Relaxed structures from a DFT study of La on Si's site in Si3N4 (P63/m)

They can include metastable forms and reference structures, such as a clean host or a free molecule. Learned potentials proposed many of the starting structures, and made any amorphous part.

A periodic cell (LaN48Si35, charge -3, net moment 2 μB), relaxed in HSE06:
84
Lattice="3.8028 -6.5866 5.8122 -7.6055 0 5.8122 -3.8028 -6.5866 -5.8122" pbc="T T T"
N -2.802 -8.72 -2.17
N -2.366 -4.539 -2.181
N -6.313 -6.413 -2.146
N -1.169 -11.054 -0.889
Si -3.592 -9.238 -0.711
N -5.187 -8.525 -0.711
N -1.463 -6.752 -0.723
N -8.988 -6.739 -0.744
Si -6.173 -5.415 -0.74
Si -1.586 -5.041 -0.734
N -4.746 -4.453 -0.721
N -1.378 -1.923 -0.725
La -0.014 -12.78 0.479
N -7.591 -8.753 0.714
N -2.82 -8.706 0.727
N 0.017 -8.635 0.731
Si -6.003 -8.072 0.741
Si -1.335 -7.756 0.728
Si -8.94 -7.682 0.731
N -6.192 -6.35 0.739
N -2.387 -4.562 0.733
Si -3.984 -3.909 0.708
N -3.817 -2.192 0.732
Si -2.232 -1.504 0.754
Si -2.489 -11.985 2.218
Si -5.435 -11.615 2.187
N -3.86 -10.939 2.172
Si -3.589 -9.234 2.169
N -5.183 -8.523 2.189
N -8.981 -6.757 2.206
N -1.47 -6.758 2.182
Si -6.181 -5.41 2.195
Si 1.407 -5.418 2.17
Si -1.581 -5.052 2.184
Si -9.104 -4.986 2.186
N -4.774 -4.417 2.165
N 0.012 -4.373 2.187
Si 0.206 -2.661 2.201
Si -7.379 -2.628 2.181
N -1.409 -2.007 2.223
N -1.08 -11.147 2.282
N -7.503 -4.341 2.26
Si -0.217 -10.542 3.543
N -6.219 -11.135 3.639
N -7.615 -8.753 3.624
N -0.02 -8.807 3.644
N -2.786 -8.715 3.614
Si 1.558 -8.12 3.6
Si -1.364 -7.73 3.603
N -6.167 -6.363 3.643
N 1.268 -6.416 3.58
N -2.447 -4.599 3.63
Si -4.015 -3.885 3.617
N -3.823 -2.182 3.619
N -6.567 -2.136 3.636
Si -5.174 -1.106 3.628
Si -7.855 -10.481 3.692
Si -6.022 -8.102 3.654
Si -8.987 -7.71 3.658
Si -2.237 -1.517 3.657
N -3.695 -10.92 5.021
Si 1.276 -5.396 5.017
Si -5.299 -11.54 5.087
Si -3.571 -9.21 5.07
N -5.149 -8.524 5.079
N -1.43 -6.779 5.07
Si -6.204 -5.408 5.094
Si -1.636 -5.057 5.082
N -7.59 -4.366 5.101
N -4.827 -4.35 5.064
N -0.086 -4.349 5.07
Si -7.395 -2.655 5.07
N -2.769 -8.733 6.532
Si -6.063 -8.113 6.535
Si -1.371 -7.713 6.528
N 1.228 -6.36 6.53
N -6.086 -6.323 6.525
N -2.467 -4.615 6.529
Si -4.03 -3.881 6.537
N -6.599 -2.127 6.546
N -5.943 -11.11 6.555
N -5.143 -8.509 7.99
N -1.439 -6.761 7.978
N -4.818 -4.364 7.975

A periodic cell (LaN48Si35, charge +3), relaxed in DD-RSH-CAM:
84
Lattice="3.8028 -6.5866 5.8122 -7.6055 0 5.8122 -3.8028 -6.5866 -5.8122" pbc="T T T"
N -2.847 -8.756 -2.176
Si -1.44 -7.77 -2.163
N -6.285 -6.442 -2.183
N -2.388 -4.551 -2.174
Si -4.046 -4 -2.183
N -1.114 -11.085 -0.898
Si -3.722 -9.277 -0.779
N -5.282 -8.602 -0.755
Si -6.204 -5.489 -0.755
Si -1.544 -5.029 -0.785
N -1.528 -6.766 -0.747
N -9.076 -6.716 -0.677
N -4.799 -4.472 -0.703
N -1.414 -2.04 -0.722
La -0.665 -9.539 0.712
N -7.67 -8.787 0.744
N -3.024 -8.529 0.705
Si -6.083 -8.136 0.702
Si -9.029 -7.729 0.732
Si -2.347 -6.931 0.73
N -6.182 -6.413 0.715
N -2.507 -4.955 0.747
Si -4.056 -3.969 0.738
N -3.789 -2.269 0.697
Si -2.225 -1.529 0.73
N -3.828 -10.972 2.124
Si -2.455 -12.056 2.187
Si -5.412 -11.652 2.161
Si -3.702 -9.268 2.186
N -5.273 -8.585 2.166
N -9.048 -6.803 2.199
N -1.508 -6.765 2.196
Si -6.195 -5.503 2.176
Si 1.399 -5.456 2.19
Si -9.143 -5.094 2.245
N -7.542 -4.454 2.238
N -4.833 -4.435 2.192
N 0.021 -4.409 2.165
Si -7.197 -2.804 2.205
Si 0.187 -2.674 2.172
N -1.43 -2.054 2.171
N -1.098 -11.096 2.312
Si -1.55 -5.031 2.287
N -2.736 -8.802 3.542
N -0.022 -8.839 3.486
N -6.201 -11.158 3.629
Si -7.84 -10.58 3.609
Si -6.044 -8.116 3.612
Si -1.384 -7.761 3.604
N 1.352 -6.471 3.583
N -6.242 -6.409 3.637
Si -4.039 -3.904 3.642
N -3.873 -2.198 3.629
Si -2.285 -1.556 3.609
Si 1.542 -8.168 3.668
N -2.444 -4.587 3.662
N -6.59 -2.152 3.655
Si -5.199 -1.098 3.659
N -7.638 -8.812 3.815
N -4.959 -8.447 4.914
N -3.726 -10.981 5.038
Si -3.456 -9.307 5.004
Si -5.33 -11.561 5.067
N -1.403 -6.828 5.065
Si 1.355 -5.478 5.053
Si -6.213 -5.442 5.061
Si -1.617 -5.089 5.108
N -7.586 -4.396 5.126
N -4.837 -4.428 5.072
N -0.03 -4.408 5.089
Si -7.4 -2.666 5.099
Si -5.427 -7.955 6.422
N -2.766 -8.775 6.526
Si -1.337 -7.75 6.538
N -6.138 -6.446 6.526
N 1.343 -6.419 6.525
N -2.462 -4.635 6.533
Si -4.033 -3.921 6.517
N -6.625 -2.158 6.544
N -5.973 -10.872 6.636
N -6.033 -9.49 7.059
N -4.818 -4.443 7.947
N -5.092 -8.729 7.991
N -1.422 -6.794 7.985

A periodic cell (LaN48Si35, charge +2, net moment 3 μB), relaxed in DD-RSH-CAM:
84
Lattice="3.8028 -6.5866 5.8122 -7.6055 0 5.8122 -3.8028 -6.5866 -5.8122" pbc="T T T"
La -3.827 -6.192 -5.195
N -2.806 -8.741 -2.184
N -6.248 -6.38 -2.173
N -2.369 -4.558 -2.2
N -1.1 -11.175 -0.821
Si -3.62 -9.256 -0.739
N -5.177 -8.513 -0.736
N -9.023 -6.748 -0.706
N -1.483 -6.748 -0.736
Si -6.163 -5.407 -0.728
Si -1.585 -5.019 -0.733
N -4.744 -4.435 -0.717
N -1.36 -1.875 -0.728
N -7.565 -8.781 0.747
N -2.817 -8.758 0.723
N 0.037 -8.484 0.7
Si -5.991 -8.075 0.726
Si -8.883 -7.734 0.732
Si -1.553 -7.635 0.716
N -6.191 -6.356 0.725
N -2.388 -4.548 0.729
Si -3.997 -3.924 0.733
N -3.851 -2.206 0.693
Si -2.305 -1.554 0.71
N -1.352 -1.875 2.14
Si -2.624 -12.024 2.202
Si -5.466 -11.635 2.189
N -3.893 -10.93 2.163
Si -3.63 -9.231 2.184
N -5.199 -8.521 2.191
N -9.041 -6.763 2.179
N -1.467 -6.751 2.169
Si -6.168 -5.419 2.187
Si 1.396 -5.394 2.176
Si -9.07 -4.972 2.169
Si -1.589 -5.021 2.186
N -4.778 -4.408 2.181
N 0.006 -4.366 2.166
N -7.495 -4.343 2.232
Si 0.218 -2.671 2.178
Si -7.343 -2.641 2.186
N -1.085 -11.252 2.36
N -0.015 -8.802 3.497
Si -0.175 -10.518 3.631
N -2.772 -8.744 3.602
Si -6.03 -8.089 3.647
Si 1.573 -8.087 3.59
Si -9.01 -7.727 3.642
Si -1.386 -7.724 3.604
N -6.2 -6.366 3.637
N 1.263 -6.402 3.573
N -2.43 -4.577 3.628
Si -4.008 -3.881 3.632
N -3.801 -2.167 3.616
N -6.577 -2.125 3.649
Si -2.215 -1.507 3.632
Si -5.173 -1.118 3.639
N -6.221 -11.178 3.67
Si -7.847 -10.524 3.715
N -7.629 -8.772 3.757
N -3.693 -10.928 5.033
Si 1.251 -5.407 5.007
Si -5.272 -11.542 5.098
Si -3.54 -9.225 5.066
N -5.13 -8.529 5.065
N -1.41 -6.788 5.063
Si -6.207 -5.391 5.064
Si -1.641 -5.064 5.083
N -7.597 -4.365 5.1
N -4.828 -4.355 5.078
N -0.079 -4.362 5.078
Si -7.38 -2.669 5.075
N -6.015 -11.119 6.547
N -2.785 -8.718 6.534
Si -5.833 -8.024 6.526
Si -1.397 -7.708 6.53
N 1.281 -6.381 6.526
N -6.134 -6.335 6.521
N -2.47 -4.643 6.535
Si -4.019 -3.909 6.547
N -6.585 -2.095 6.534
N -5.127 -8.514 7.995
N -1.389 -6.766 7.992
N -4.815 -4.373 7.999

A periodic cell (LaN48Si35, charge +1, net moment 2 μB), relaxed in DD-RSH-CAM:
84
Lattice="3.8028 -6.5866 5.8122 -7.6055 0 5.8122 -3.8028 -6.5866 -5.8122" pbc="T T T"
La -3.847 -6.086 -5.113
N -2.811 -8.731 -2.186
N -2.358 -4.55 -2.206
N -6.339 -6.406 -2.14
N -1.101 -11.175 -0.853
Si -3.624 -9.253 -0.74
N -5.188 -8.524 -0.735
N -9.036 -6.749 -0.703
N -1.471 -6.746 -0.738
Si -6.162 -5.425 -0.733
Si -1.584 -5.012 -0.743
N -4.742 -4.452 -0.729
N -1.365 -1.871 -0.722
N -7.573 -8.783 0.745
N -2.834 -8.741 0.719
N 0.034 -8.48 0.705
Si -5.994 -8.08 0.73
Si -8.892 -7.731 0.731
Si -1.562 -7.632 0.716
N -6.194 -6.364 0.734
N -2.387 -4.553 0.722
Si -3.998 -3.927 0.712
N -3.851 -2.206 0.696
Si -2.308 -1.535 0.715
Si -2.533 -11.99 2.243
Si -5.439 -11.639 2.186
N -3.872 -10.942 2.169
Si -3.619 -9.25 2.186
N -5.196 -8.531 2.192
N -9.034 -6.761 2.179
N -1.461 -6.752 2.168
Si -6.161 -5.425 2.185
Si 1.391 -5.398 2.184
Si -9.061 -4.964 2.172
Si -1.589 -5.023 2.181
N -4.769 -4.421 2.172
N 0.004 -4.36 2.166
N -7.483 -4.347 2.24
Si 0.206 -2.66 2.179
Si -7.339 -2.642 2.192
N -1.364 -1.871 2.151
N -1.068 -11.207 2.297
N -0.014 -8.811 3.514
Si -0.211 -10.56 3.558
N -2.777 -8.73 3.605
Si -6.025 -8.095 3.647
Si 1.559 -8.097 3.597
Si -9.007 -7.727 3.642
Si -1.373 -7.735 3.604
N -6.196 -6.37 3.638
N 1.255 -6.407 3.577
N -2.43 -4.587 3.626
Si -4.009 -3.894 3.624
N -3.813 -2.187 3.618
Si -2.24 -1.497 3.641
Si -5.169 -1.115 3.64
N -6.21 -11.175 3.66
Si -7.841 -10.535 3.701
N -6.578 -2.123 3.654
N -7.626 -8.775 3.754
N -3.685 -10.932 5.036
Si 1.258 -5.405 5.013
Si -5.265 -11.545 5.092
Si -3.538 -9.233 5.065
N -5.127 -8.528 5.069
N -1.411 -6.789 5.063
Si -6.21 -5.398 5.069
Si -1.635 -5.067 5.081
N -7.591 -4.36 5.103
N -4.824 -4.372 5.074
N -0.078 -4.358 5.071
Si -7.39 -2.656 5.079
N -5.978 -11.094 6.542
N -2.787 -8.721 6.535
Si -5.829 -8.032 6.532
Si -1.396 -7.71 6.531
N 1.283 -6.374 6.531
N -6.149 -6.342 6.527
N -2.46 -4.637 6.533
Si -4.015 -3.914 6.541
N -6.595 -2.084 6.539
N -5.123 -8.516 8.002
N -1.417 -6.775 7.99
N -4.814 -4.381 7.986

A periodic cell (LaN48Si35, net moment 1 μB), relaxed in DD-RSH-CAM:
84
Lattice="3.8028 -6.5866 5.8122 -7.6055 0 5.8122 -3.8028 -6.5866 -5.8122" pbc="T T T"
La -3.846 -6.083 -5.114
N -2.81 -8.727 -2.184
N -2.355 -4.561 -2.204
N -6.351 -6.403 -2.132
N -1.097 -11.196 -0.871
Si -3.611 -9.235 -0.725
N -5.188 -8.516 -0.734
N -9.034 -6.755 -0.711
N -1.447 -6.758 -0.736
Si -6.167 -5.414 -0.73
Si -1.579 -5.036 -0.739
N -4.738 -4.458 -0.724
N -1.366 -1.865 -0.72
N -7.573 -8.776 0.731
N -2.825 -8.717 0.72
N 0.014 -8.641 0.722
Si -5.995 -8.071 0.731
Si -8.897 -7.729 0.73
Si -1.421 -7.706 0.72
N -6.2 -6.354 0.738
N -2.381 -4.552 0.723
Si -3.99 -3.929 0.712
N -3.851 -2.205 0.704
Si -2.308 -1.529 0.715
Si -2.538 -11.988 2.247
Si -5.436 -11.63 2.188
N -3.869 -10.931 2.17
Si -3.609 -9.228 2.174
N -5.196 -8.525 2.189
N -9.028 -6.765 2.18
N -1.449 -6.763 2.172
Si -6.163 -5.414 2.191
Si 1.399 -5.4 2.166
Si -9.052 -4.973 2.175
Si -1.581 -5.046 2.176
N -4.764 -4.42 2.171
N 0.006 -4.357 2.168
N -7.482 -4.331 2.242
Si 0.207 -2.66 2.183
Si -7.375 -2.618 2.182
N -1.362 -1.863 2.152
N -1.064 -11.232 2.316
Si -0.205 -10.559 3.563
N -0.022 -8.814 3.553
N -2.791 -8.717 3.613
Si -6.029 -8.093 3.648
Si 1.549 -8.099 3.594
Si -8.999 -7.726 3.646
Si -1.376 -7.731 3.606
N -6.192 -6.362 3.639
N 1.25 -6.407 3.569
N -2.424 -4.585 3.622
Si -4.001 -3.891 3.621
N -3.813 -2.184 3.61
N -6.592 -2.111 3.646
Si -2.24 -1.492 3.642
Si -5.173 -1.117 3.633
N -6.208 -11.178 3.663
Si -7.838 -10.523 3.699
N -7.626 -8.774 3.716
N -3.683 -10.915 5.033
Si 1.255 -5.406 5.003
Si -5.255 -11.552 5.09
Si -3.571 -9.206 5.071
N -5.162 -8.525 5.078
N -1.411 -6.781 5.068
Si -6.201 -5.395 5.08
Si -1.629 -5.058 5.08
N -7.591 -4.357 5.098
N -4.819 -4.354 5.068
N -0.073 -4.347 5.073
Si -7.396 -2.655 5.075
N -5.955 -11.136 6.542
N -2.794 -8.709 6.535
Si -5.981 -8.055 6.531
Si -1.399 -7.709 6.53
N 1.278 -6.368 6.531
N -6.112 -6.314 6.522
N -2.456 -4.631 6.533
Si -4.013 -3.907 6.54
N -6.6 -2.082 6.537
N -5.158 -8.513 7.993
N -1.416 -6.768 7.988
N -4.812 -4.369 7.987

A periodic cell (LaN48Si35, charge -1), relaxed in DD-RSH-CAM:
84
Lattice="3.8028 -6.5866 5.8122 -7.6055 0 5.8122 -3.8028 -6.5866 -5.8122" pbc="T T T"
N -2.806 -8.729 -2.185
N -2.354 -4.551 -2.205
N -6.356 -6.404 -2.129
N -1.094 -11.204 -0.885
Si -3.599 -9.226 -0.717
N -5.185 -8.514 -0.735
N -9.036 -6.752 -0.714
N -1.464 -6.753 -0.741
Si -6.167 -5.413 -0.726
Si -1.582 -5.046 -0.739
N -4.735 -4.468 -0.715
N -1.359 -1.856 -0.718
La -0.043 -12.658 0.698
N -7.574 -8.775 0.709
N -2.82 -8.712 0.719
N 0.009 -8.636 0.731
Si -5.993 -8.074 0.733
Si -1.338 -7.751 0.722
Si -8.897 -7.725 0.732
N -6.204 -6.356 0.74
N -2.377 -4.539 0.724
Si -3.987 -3.927 0.716
N -3.849 -2.201 0.728
Si -2.305 -1.527 0.714
Si -2.537 -11.985 2.249
Si -5.434 -11.623 2.188
N -3.867 -10.927 2.171
Si -3.599 -9.217 2.166
N -5.192 -8.524 2.186
N -9.034 -6.759 2.177
N -1.472 -6.756 2.178
Si -6.164 -5.415 2.196
Si 1.397 -5.414 2.153
Si -1.583 -5.056 2.176
Si -9.052 -4.968 2.178
N -4.761 -4.424 2.174
N 0.005 -4.359 2.168
N -7.479 -4.33 2.241
Si 0.211 -2.664 2.186
N -1.358 -1.858 2.154
N -1.061 -11.239 2.332
Si -0.203 -10.544 3.572
N -7.628 -8.775 3.624
N -0.023 -8.815 3.649
N -2.784 -8.72 3.612
Si 1.543 -8.108 3.585
Si -1.369 -7.728 3.6
N -6.192 -6.365 3.638
N 1.244 -6.411 3.565
N -2.421 -4.571 3.625
Si -4.002 -3.889 3.623
N -3.813 -2.181 3.609
N -6.588 -2.112 3.647
Si -2.238 -1.493 3.643
Si -5.175 -1.115 3.633
N -6.209 -11.175 3.661
Si -7.841 -10.51 3.689
Si -6.034 -8.104 3.654
Si -8.991 -7.722 3.652
N -3.68 -10.914 5.032
Si 1.255 -5.407 4.993
Si -5.253 -11.545 5.087
Si -3.58 -9.196 5.068
N -5.163 -8.532 5.076
N -1.417 -6.774 5.072
Si -6.204 -5.407 5.087
Si -1.626 -5.054 5.08
N -7.592 -4.356 5.096
N -4.821 -4.355 5.064
N -0.071 -4.344 5.072
Si -7.397 -2.656 5.075
N -5.948 -11.139 6.541
N -2.79 -8.712 6.535
Si -6.075 -8.104 6.53
Si -1.401 -7.708 6.529
N 1.279 -6.365 6.531
N -6.102 -6.319 6.518
N -2.455 -4.622 6.533
Si -4.018 -3.907 6.538
N -6.598 -2.082 6.538
Si -3.583 -9.197 7.992
N -5.157 -8.518 7.993
N -1.419 -6.764 7.989
N -4.814 -4.375 7.981

A periodic cell (LaN48Si35, charge -2, net moment 1 μB), relaxed in DD-RSH-CAM:
84
Lattice="3.8028 -6.5866 5.8122 -7.6055 0 5.8122 -3.8028 -6.5866 -5.8122" pbc="T T T"
N -2.819 -8.729 -2.177
N -2.352 -4.551 -2.178
N -6.33 -6.42 -2.135
N -1.162 -11.117 -0.925
Si -3.605 -9.242 -0.711
N -5.196 -8.532 -0.721
N -9.018 -6.755 -0.714
N -1.469 -6.764 -0.726
Si -6.181 -5.42 -0.732
Si -1.585 -5.057 -0.726
N -4.748 -4.467 -0.715
N -1.368 -1.887 -0.708
La 0.004 -12.677 0.517
N -7.587 -8.77 0.721
N -2.826 -8.72 0.724
N 0.01 -8.63 0.739
Si -6.002 -8.08 0.742
Si -1.343 -7.761 0.732
Si -8.924 -7.712 0.742
N -6.2 -6.36 0.745
N -2.387 -4.564 0.733
Si -3.99 -3.929 0.713
N -3.846 -2.205 0.731
Si -2.29 -1.528 0.74
Si -2.483 -12.001 2.235
Si -5.424 -11.623 2.187
N -3.846 -10.953 2.167
Si -3.595 -9.242 2.17
N -5.187 -8.534 2.191
N -9.015 -6.764 2.203
N -1.477 -6.766 2.189
Si -6.164 -5.422 2.203
Si 1.4 -5.419 2.163
Si -1.586 -5.062 2.187
Si -9.057 -4.982 2.203
N -4.763 -4.428 2.173
N 0.004 -4.372 2.184
Si 0.191 -2.664 2.195
Si -7.388 -2.626 2.194
N -1.419 -1.977 2.186
N -1.048 -11.204 2.307
N -7.474 -4.341 2.278
N -6.209 -11.14 3.634
Si -0.205 -10.555 3.562
N -7.627 -8.765 3.624
N -2.79 -8.733 3.62
Si 1.542 -8.119 3.599
Si -1.373 -7.742 3.608
N -6.176 -6.373 3.646
N 1.259 -6.42 3.576
N -2.438 -4.596 3.633
Si -4.008 -3.895 3.624
N -3.828 -2.189 3.622
Si -5.179 -1.116 3.645
Si -7.85 -10.495 3.672
N -0.024 -8.82 3.656
Si -6.031 -8.112 3.658
Si -8.999 -7.725 3.66
N -6.596 -2.115 3.662
Si -2.246 -1.516 3.651
N -3.703 -10.932 5.026
Si 1.253 -5.406 5.004
Si -5.308 -11.543 5.097
Si -3.585 -9.222 5.075
N -5.16 -8.535 5.083
N -1.428 -6.79 5.079
Si -6.2 -5.417 5.096
Si -1.639 -5.069 5.084
N -7.591 -4.374 5.112
N -4.825 -4.358 5.066
N -0.09 -4.358 5.078
Si -7.401 -2.673 5.091
N -2.793 -8.732 6.543
Si -6.072 -8.114 6.54
Si -1.402 -7.722 6.537
N 1.276 -6.378 6.529
N -6.094 -6.328 6.528
N -2.46 -4.628 6.533
Si -4.021 -3.901 6.537
N -5.908 -11.102 6.583
N -6.605 -2.107 6.551
N -5.153 -8.52 8.005
N -1.435 -6.773 7.992
N -4.819 -4.375 7.968

A periodic cell (LaN48Si35, charge -3), relaxed in DD-RSH-CAM:
84
Lattice="3.8028 -6.5866 5.8122 -7.6055 0 5.8122 -3.8028 -6.5866 -5.8122" pbc="T T T"
N -2.819 -8.709 -2.17
N -2.357 -4.569 -2.179
N -6.318 -6.426 -2.141
N -1.244 -11.009 -0.954
N -1.364 -1.923 -0.758
Si -3.614 -9.232 -0.71
N -5.199 -8.51 -0.675
N -9.029 -6.757 -0.714
N -1.461 -6.77 -0.724
Si -6.162 -5.414 -0.739
Si -1.586 -5.063 -0.726
N -4.739 -4.439 -0.714
La -0.111 -12.731 0.307
N -7.597 -8.759 0.731
N -2.822 -8.724 0.731
N 0.023 -8.632 0.722
Si -1.336 -7.769 0.731
N -6.196 -6.342 0.747
N -2.387 -4.593 0.733
Si -3.955 -3.874 0.71
N -3.736 -2.163 0.749
Si -6.013 -8.062 0.763
Si -8.959 -7.719 0.751
Si -2.097 -1.423 0.816
Si -2.486 -11.997 2.211
Si -5.43 -11.629 2.198
N -3.859 -10.939 2.191
Si -3.599 -9.237 2.176
N -5.187 -8.522 2.201
N -8.997 -6.773 2.208
N -1.469 -6.775 2.186
Si -6.168 -5.397 2.196
Si 1.414 -5.425 2.168
Si -1.584 -5.064 2.191
Si -9.093 -5.004 2.187
N -4.771 -4.391 2.159
N 0.018 -4.398 2.186
Si 0.172 -2.682 2.224
Si -7.378 -2.627 2.185
N -1.031 -11.236 2.286
N -7.498 -4.342 2.267
N -1.47 -2.166 2.322
Si -0.203 -10.569 3.544
N -0.023 -8.83 3.629
N -7.609 -8.749 3.621
N -2.783 -8.735 3.619
Si 1.55 -8.134 3.594
Si -1.363 -7.747 3.607
N -6.157 -6.356 3.643
N 1.274 -6.424 3.577
N -2.474 -4.65 3.638
Si -4.015 -3.897 3.621
Si -5.18 -1.122 3.649
N -6.233 -11.162 3.654
Si -7.864 -10.467 3.672
Si -6.017 -8.095 3.664
Si -8.993 -7.724 3.661
N -3.841 -2.194 3.662
N -6.588 -2.127 3.656
Si -2.256 -1.542 3.693
N -3.698 -10.932 5.034
Si 1.216 -5.378 5.001
N -0.134 -4.331 5.046
Si -5.302 -11.545 5.113
Si -3.56 -9.219 5.083
N -5.141 -8.53 5.083
N -1.421 -6.797 5.076
Si -6.195 -5.413 5.1
Si -1.657 -5.081 5.086
N -7.59 -4.386 5.109
N -4.828 -4.352 5.07
Si -7.413 -2.682 5.08
N -2.741 -8.739 6.544
Si -6.061 -8.111 6.533
Si -1.317 -7.726 6.541
N -6.073 -6.328 6.525
N 1.143 -6.3 6.499
N -2.469 -4.637 6.542
Si -4.021 -3.891 6.535
N -5.951 -11.144 6.573
N -6.627 -2.122 6.56
N -5.143 -8.512 7.98
N -1.431 -6.774 8.003
N -4.812 -4.367 7.965

A periodic cell (LaN48Si35, charge +3, net moment 4 μB), relaxed in DD-RSH-CAM:
84
Lattice="3.8028 -6.5866 5.8122 -7.6055 0 5.8122 -3.8028 -6.5866 -5.8122" pbc="T T T"
La -3.832 -6.199 -5.012
N -2.806 -8.748 -2.174
Si -1.418 -7.716 -2.168
N -2.354 -4.548 -2.226
N -6.324 -6.405 -2.138
N -1.108 -11.228 -0.911
Si -3.636 -9.231 -0.73
N -5.189 -8.51 -0.731
N -9.051 -6.768 -0.715
N -1.482 -6.746 -0.737
Si -6.093 -5.468 -0.734
Si -1.588 -5.011 -0.749
N -4.738 -4.441 -0.75
N -1.351 -1.868 -0.707
N -7.568 -8.784 0.744
N -2.824 -8.759 0.728
N 0.03 -8.479 0.735
Si -5.997 -8.081 0.731
Si -8.889 -7.745 0.729
Si -1.561 -7.627 0.721
N -6.2 -6.358 0.731
N -2.383 -4.545 0.717
Si -3.991 -3.927 0.705
N -3.849 -2.209 0.688
Si -2.306 -1.558 0.724
Si -5.456 -11.661 2.181
Si -3.625 -9.226 2.196
N -5.201 -8.522 2.197
N -9.043 -6.762 2.172
N -1.459 -6.749 2.173
Si -6.153 -5.416 2.184
Si 1.394 -5.385 2.183
Si -9.053 -4.966 2.158
Si -1.594 -5.022 2.178
N -4.764 -4.422 2.162
N 0.003 -4.37 2.186
N -7.48 -4.341 2.174
Si 0.214 -2.677 2.188
Si -7.34 -2.635 2.188
N -1.351 -1.868 2.157
Si -2.526 -11.986 2.261
N -1.064 -11.187 2.265
N -3.879 -10.937 2.293
Si -0.196 -10.536 3.537
N 0.003 -8.788 3.508
N -6.244 -11.19 3.642
Si -7.823 -10.482 3.622
N -2.772 -8.722 3.611
Si -6.033 -8.071 3.647
Si 1.59 -8.101 3.611
Si -1.362 -7.722 3.605
N -6.211 -6.358 3.635
N 1.339 -6.379 3.614
N -2.425 -4.577 3.625
Si -4.008 -3.895 3.616
N -3.811 -2.188 3.612
N -6.577 -2.139 3.648
Si -2.241 -1.51 3.64
Si -5.173 -1.137 3.628
N -7.636 -8.766 3.763
N -3.711 -10.932 4.989
Si -5.346 -11.604 5.062
Si -3.555 -9.141 5.061
N -5.148 -8.512 5.072
N -1.381 -6.778 5.063
Si -6.213 -5.391 5.07
Si 1.172 -5.448 5.063
Si -1.651 -5.06 5.08
N -7.595 -4.363 5.091
N -4.823 -4.372 5.065
N -0.087 -4.344 5.125
Si -7.381 -2.666 5.08
N -5.983 -11.116 6.516
N -2.785 -8.723 6.524
Si -5.842 -8.016 6.546
Si -1.384 -7.712 6.525
N -6.145 -6.331 6.536
N -2.458 -4.637 6.538
Si -4.013 -3.91 6.518
N -6.587 -2.101 6.547
N 1.282 -6.375 6.558
N -5.118 -8.509 8.003
N -1.415 -6.782 7.985
N -4.819 -4.362 7.971

A periodic cell (LaN48Si35, charge -3, net moment 2 μB), relaxed in DD-RSH-CAM:
84
Lattice="3.8028 -6.5866 5.8122 -7.6055 0 5.8122 -3.8028 -6.5866 -5.8122" pbc="T T T"
N -2.811 -8.715 -2.178
N -2.364 -4.545 -2.186
N -6.305 -6.412 -2.146
N -1.189 -11.014 -0.901
Si -3.59 -9.25 -0.716
N -5.187 -8.531 -0.718
N -8.991 -6.751 -0.738
N -1.468 -6.755 -0.73
Si -6.165 -5.411 -0.744
Si -1.587 -5.045 -0.738
N -4.739 -4.451 -0.718
N -1.387 -1.926 -0.713
La 0.004 -12.738 0.481
N -7.588 -8.759 0.71
N -2.826 -8.709 0.724
N 0.021 -8.605 0.734
Si -5.999 -8.073 0.737
Si -1.341 -7.754 0.726
Si -8.93 -7.694 0.731
N -6.185 -6.35 0.735
N -2.386 -4.568 0.731
Si -3.982 -3.916 0.711
N -3.829 -2.196 0.732
Si -2.259 -1.509 0.747
Si -2.487 -11.979 2.223
Si -5.435 -11.624 2.186
N -3.866 -10.946 2.166
Si -3.591 -9.241 2.168
N -5.184 -8.523 2.188
N -8.965 -6.769 2.198
N -1.477 -6.758 2.183
Si -6.177 -5.412 2.196
Si 1.412 -5.403 2.172
Si -1.579 -5.053 2.185
Si -9.103 -4.997 2.178
N -4.769 -4.417 2.168
N 0.011 -4.365 2.184
Si 0.197 -2.652 2.196
Si -7.389 -2.639 2.185
N -1.425 -2.004 2.203
N -1.106 -11.112 2.3
N -7.499 -4.35 2.265
Si -0.214 -10.539 3.547
N -6.211 -11.136 3.637
N -7.612 -8.752 3.622
N -2.792 -8.718 3.617
Si 1.552 -8.107 3.601
Si -1.369 -7.735 3.603
N -6.164 -6.359 3.646
N 1.259 -6.407 3.576
N -2.44 -4.598 3.633
Si -4.009 -3.887 3.619
N -3.823 -2.184 3.618
N -6.577 -2.146 3.642
Si -5.184 -1.117 3.632
Si -7.85 -10.479 3.691
N -0.02 -8.805 3.651
Si -6.023 -8.098 3.655
Si -8.988 -7.718 3.653
Si -2.24 -1.515 3.653
N -3.694 -10.928 5.012
Si 1.291 -5.394 5.013
Si -5.297 -11.544 5.089
Si -3.579 -9.216 5.07
N -5.15 -8.518 5.082
N -1.431 -6.787 5.075
Si -6.196 -5.405 5.097
Si -1.633 -5.065 5.084
N -7.59 -4.37 5.106
N -4.82 -4.351 5.064
N -0.085 -4.362 5.074
Si -7.402 -2.662 5.078
N -2.783 -8.738 6.537
Si -6.061 -8.096 6.54
Si -1.389 -7.723 6.531
N 1.247 -6.367 6.534
N -6.074 -6.31 6.531
N -2.465 -4.627 6.529
Si -4.019 -3.888 6.535
N -6.598 -2.121 6.542
N -5.912 -11.098 6.553
N -5.144 -8.504 7.998
N -1.441 -6.772 7.982
N -4.807 -4.358 7.973
